Relaxed structures: Zr2Nb3C2N3

In Zr2Nb3C2N3, every Nb atom was replaced by V or Ta. Each began in the structure of Zr2Nb3C2N3, and the atoms and the lattice relaxed within its symmetry.

Zr2V3C2N3 (I4mm), held on the lattice of Zr2Nb3C2N3, spin-polarized, relaxed in PBE (Quantum ESPRESSO):
{"group": "I4mm", "cell": {"a": 3.191, "c": 22.759}, "sites": [["C", "2a", 0, 0, 0.3931], ["C", "2a", 0, 0, 0.6094], ["N", "2a", 0, 0, 0.0038], ["N", "2a", 0, 0, 0.2011], ["N", "2a", 0, 0, 0.7914], ["V", "2a", 0, 0, 0.1155], ["V", "2a", 0, 0, 0.2899], ["V", "2a", 0, 0, 0.7003], ["Zr", "2a", 0, 0, 0.5066], ["Zr", "2a", 0, 0, 0.8888]]}
